Computed properties of K2NiH4 (I4/mmm)

This crystal was modelled from K2NiF4 (I4/mmm) by replacing F by H.

Our DFT code relaxed the cell in r2SCAN, with our DFT code's soft PAW datasets, plane waves to 500 eV, Gaussian smearing of 0.1 eV. That geometry also served for the hybrid HSE06 (our DFT code) and RPA@r2SCAN (VASP). A copy was also relaxed with LDA (our DFT code).

Computing times, on virtual CPUs of a shared Intel Xeon server
Method | k-points | One run
r2SCAN (our DFT code) | 10×10×10 | 2.5 min on 1 CPU
r2SCAN (VASP) | 10×10×10 | not given
LDA (our DFT code) | 10×10×10 | 32 s on 1 CPU
MS0 (VASP) | 10×10×10 | not given
r2SCAN (our DFT code, second run) | 10×10×10 | 1.7 min on 1 CPU
HSE06 (our DFT code) | 10×10×10 | 12 min on 8 CPUs
RPA@r2SCAN (VASP) | n/a | not given
PBEsol+DMFT (w2dynamics) | 10×10×10 | not given
One run is the wall time to compute the 7-atom cell from scratch, at fixed geometry with those k-points, plus any analysis of its bands, orbitals and charges, which differs between methods. The RPA's time for a cell covers about twenty starts of its program, on the primitive cell and several k-meshes, which count as one run. DMFT's k-points and times are for primitive cells, which can have fewer atoms, and one run covers its bands and all the iterations of its loop.

A machine-learned potential finds that this structure, once disturbed, distorts and gains at least 28 meV per atom. The properties listed below are for a state with no moment on Ni. The RPA's numerical error is about 5 meV per atom in a crystal with a clear gap and 15 in one without (40 in a magnetic metal), or at times three times that, so it doesn't resolve smaller differences. Its formation energies count from magnetic elements whose own energies can be 0.1 to 0.2 eV per atom off. HSE06 tends to make a metal's bands too wide and its moments too large, so a GGA is often nearer to measurement. The density of states is a broadened average over interpolated bands, and can be 20% or more from the value at the Fermi level itself.

The crystal is tetragonal (I4/mmm). Its primitive cell in extended XYZ format, in Å:
7
Lattice="0 -3.7624 0 -3.7624 0 0 1.8812 -1.8812 -6.323" pbc="T T T"
H -1.881 0 0
H 0 -1.881 0
H -1.881 -1.881 -4.74
H 0 -3.762 -1.583
K -1.881 -1.881 -1.782
K 0 -3.762 -4.541
Ni 0 0 0

Formation energy (eV/atom): r2SCAN gives −0.169, RPA@r2SCAN gives −0.096, LDA gives −0.276
Volume per atom (Å³): r2SCAN gives 12.79, LDA gives 11.76
Density of states at E_F (states/eV per atom): r2SCAN gives 0.17, HSE06 gives 0.10, LDA gives 0.18

It has no band gap in r2SCAN. It has none in HSE06 either. Dynamical mean-field theory (PBEsol+DMFT in w2dynamics; U = 8.9 eV and J = 0.93 eV on Ni d) describes the paramagnet at 600 K. Such results depend on U and J. The paramagnet is a Fermi liquid. It has a mass enhancement of 1.2 and no large unscreened d moment.